Relaxed structures: TiRu

Hydrostatic pressure was applied to TiRu. The atoms and the lattice relaxed at each pressure.

TiRu (Pm-3m), at 2.5 GPa, relaxed in PBEsol (VASP):
{"group": "Pm-3m", "cell": {"a": 3.034}, "sites": [["Ru", "1b", 0.5, 0.5, 0.5], ["Ti", "1a", 0, 0, 0]]}

TiRu (Pm-3m), at 2.5 GPa, relaxed in r2SCAN (VASP):
{"group": "Pm-3m", "cell": {"a": 3.059}, "sites": [["Ru", "1b", 0.5, 0.5, 0.5], ["Ti", "1a", 0, 0, 0]]}

TiRu (Pm-3m), at 5 GPa, relaxed in PBEsol (VASP):
{"group": "Pm-3m", "cell": {"a": 3.024}, "sites": [["Ru", "1b", 0.5, 0.5, 0.5], ["Ti", "1a", 0, 0, 0]]}

TiRu (Pm-3m), at 5 GPa, relaxed in r2SCAN (VASP):
{"group": "Pm-3m", "cell": {"a": 3.049}, "sites": [["Ru", "1b", 0.5, 0.5, 0.5], ["Ti", "1a", 0, 0, 0]]}

TiRu (Pm-3m), at 7.5 GPa, relaxed in PBEsol (VASP):
{"group": "Pm-3m", "cell": {"a": 3.014}, "sites": [["Ru", "1b", 0.5, 0.5, 0.5], ["Ti", "1a", 0, 0, 0]]}

TiRu (Pm-3m), at 7.5 GPa, relaxed in r2SCAN (VASP):
{"group": "Pm-3m", "cell": {"a": 3.039}, "sites": [["Ru", "1b", 0.5, 0.5, 0.5], ["Ti", "1a", 0, 0, 0]]}

TiRu (Pm-3m), at 10 GPa, relaxed in PBEsol (VASP):
{"group": "Pm-3m", "cell": {"a": 3.005}, "sites": [["Ru", "1b", 0.5, 0.5, 0.5], ["Ti", "1a", 0, 0, 0]]}

TiRu (Pm-3m), at 10 GPa, relaxed in r2SCAN (VASP):
{"group": "Pm-3m", "cell": {"a": 3.029}, "sites": [["Ru", "1b", 0.5, 0.5, 0.5], ["Ti", "1a", 0, 0, 0]]}
